Relaxed structures: La5SnGe2

One point defect at a time was put into La5SnGe2: Ge vacancy; La vacancy (8-fold site); O interstitial. The perfect cell has 32 atoms. Its lattice was held, and the atoms relaxed.

A neutral Ge vacancy in La5SnGe2 (Fmmm), 32-atom cell, relaxed in r2SCAN:
{"group": "Cmm2", "cell": {"a": 11.851, "b": 14.266, "c": 11.851}, "sites": [["Ge", "2a", 0, 0, 0.6008], ["Ge", "2a", 0, 0, 0.8997], ["Ge", "2b", 0, 0.5, 0.3887], ["Ge", "4d", 0.1503, 0, 0.2475], ["Ge", "4d", 0.152, 0.5, 0.7479], ["La", "4d", 0.2494, 0, 0.9973], ["La", "4d", 0.25, 0, 0.5006], ["La", "4e", 0, 0.1402, 0.4052], ["La", "4e", 0, 0.1411, 0.0945], ["La", "4e", 0, 0.3619, 0.8952], ["La", "4e", 0, 0.3628, 0.5962], ["La", "8f", 0.1547, 0.1414, 0.7511], ["La", "8f", 0.1583, 0.3579, 0.2539], ["Sn", "4c", 0.25, 0.25, 0.0003], ["Sn", "4c", 0.25, 0.25, 0.4977]]}

A neutral Ge vacancy in La5SnGe2 (Fmmm), 32-atom cell, relaxed in PBEsol:
{"group": "Cmm2", "cell": {"a": 11.494, "b": 14.088, "c": 11.495}, "sites": [["Ge", "2a", 0, 0, 0.6243], ["Ge", "2a", 0, 0, 0.8756], ["Ge", "2b", 0, 0.5, 0.3856], ["Ge", "4d", 0.1254, 0.5, 0.7497], ["Ge", "4d", 0.1333, 0, 0.2479], ["La", "4d", 0.244, 0, 0.9954], ["La", "4d", 0.2485, 0, 0.4997], ["La", "4e", 0, 0.1426, 0.4175], ["La", "4e", 0, 0.1435, 0.0811], ["La", "4e", 0, 0.3534, 0.585], ["La", "4e", 0, 0.3537, 0.9128], ["La", "8f", 0.1615, 0.3584, 0.2525], ["La", "8f", 0.1719, 0.144, 0.7505], ["Sn", "4c", 0.25, 0.25, 0.0026], ["Sn", "4c", 0.25, 0.25, 0.4965]]}

A neutral La vacancy (8-fold site) in La5SnGe2 (Fmmm), 32-atom cell, relaxed in r2SCAN:
31
Lattice="-4.1898 4.1898 7.1331 4.1898 -4.1898 7.1331 8.3799 8.3799 0" pbc="T T T"
La 3.93 4.271 0.528
La 2.918 1.12 1.915
La 5.674 7.078 2.026
Sn 0.024 0.072 3.419
Sn 4.339 4.068 3.791
La 1.4 2.95 5.038
La 2.783 6.973 5.022
La 5.452 9.642 5.033
La 2.882 -1.308 5.082
La 6.998 5.394 5.227
La 5.476 1.286 5.407
La 8.342 8.336 6.783
Ge -1.263 2.927 6.941
Ge 5.471 -1.403 7.04
Ge 2.787 1.281 7.04
Ge 1.275 5.464 7.077
Ge 5.366 7.135 7.121
Ge 2.945 9.556 7.121
Ge 9.644 5.455 7.183
Ge 7.197 3.007 7.347
La 4.271 3.93 7.661
La 3.072 -1.118 8.928
La 1.12 2.918 9.048
La 2.865 7.055 9.14
La 5.58 9.77 9.073
La 7.078 5.674 9.159
Sn 0.072 0.024 10.552
Sn 4.068 4.339 10.924
La 2.95 1.4 12.171
La 5.394 6.998 12.36
La 8.336 8.342 13.917

A neutral La vacancy (8-fold site) in La5SnGe2 (Fmmm), 32-atom cell, relaxed in PBEsol:
31
Lattice="-4.0638 4.0638 7.0442 4.0638 -4.0638 7.0442 8.1285 8.1285 0" pbc="T T T"
La 8.116 8.106 0.066
La 3.799 4.196 0.401
La 2.789 1.284 1.965
La 5.556 6.671 2.017
Sn 0.01 0.032 3.496
Sn 4.139 4.012 3.667
La 1.338 2.767 4.903
La 2.638 6.702 4.871
La 5.412 9.476 4.919
La 6.725 5.462 5.037
La 2.68 -1.384 5.051
La 5.426 1.362 5.175
Ge 5.2 -1.243 6.893
Ge 2.82 1.136 6.893
Ge -1.086 2.978 6.926
Ge 1.119 5.182 6.963
Ge 5.004 7.099 6.983
Ge 3.035 9.068 6.983
Ge 7.212 3.148 7.074
Ge 9.148 5.084 7.08
La 8.106 8.116 7.11
La 4.196 3.799 7.445
La 2.859 -1.205 8.889
La 1.284 2.789 9.009
La 5.46 9.524 9.037
La 6.671 5.556 9.061
La 2.663 6.727 9.067
Sn 0.032 0.01 10.54
Sn 4.012 4.139 10.711
La 2.767 1.338 11.947
La 5.462 6.725 12.081

A neutral O interstitial in La5SnGe2 (Fmmm), 32-atom cell, relaxed in r2SCAN:
{"group": "Amm2", "cell": {"a": 11.851, "b": 11.851, "c": 14.266}, "sites": [["Ge", "4c", 0.1444, 0, 0.2483], ["Ge", "4c", 0.3466, 0, 0.7595], ["Ge", "4d", 0, 0.152, 0.7439], ["Ge", "4e", 0.5, 0.146, 0.2476], ["La", "4c", 0.1359, 0, 0.8866], ["La", "4c", 0.1609, 0, 0.6101], ["La", "4c", 0.3372, 0, 0.3875], ["La", "4c", 0.3429, 0, 0.1023], ["La", "4d", 0, 0.1585, 0.3904], ["La", "4d", 0, 0.1595, 0.1057], ["La", "4e", 0.5, 0.1403, 0.6185], ["La", "4e", 0.5, 0.1571, 0.8969], ["La", "8f", 0.2519, 0.2488, 0.7513], ["O", "2b", 0.5, 0, 0.0001], ["Sn", "8f", 0.2505, 0.2473, 0.5002]]}

A neutral O interstitial in La5SnGe2 (Fmmm), 32-atom cell, relaxed in PBEsol:
{"group": "Amm2", "cell": {"a": 11.495, "b": 11.494, "c": 14.088}, "sites": [["Ge", "4c", 0.1216, 0, 0.2454], ["Ge", "4c", 0.3574, 0, 0.7585], ["Ge", "4d", 0, 0.1382, 0.7421], ["Ge", "4e", 0.5, 0.1267, 0.2498], ["La", "4c", 0.1443, 0, 0.8904], ["La", "4c", 0.1704, 0, 0.6056], ["La", "4c", 0.323, 0, 0.3907], ["La", "4c", 0.3377, 0, 0.1001], ["La", "4d", 0, 0.1676, 0.3945], ["La", "4d", 0, 0.1714, 0.0994], ["La", "4e", 0.5, 0.15, 0.6152], ["La", "4e", 0.5, 0.1632, 0.8988], ["La", "8f", 0.2505, 0.2491, 0.7541], ["O", "2b", 0.5, 0, 0.9994], ["Sn", "8f", 0.2515, 0.2489, 0.5009]]}
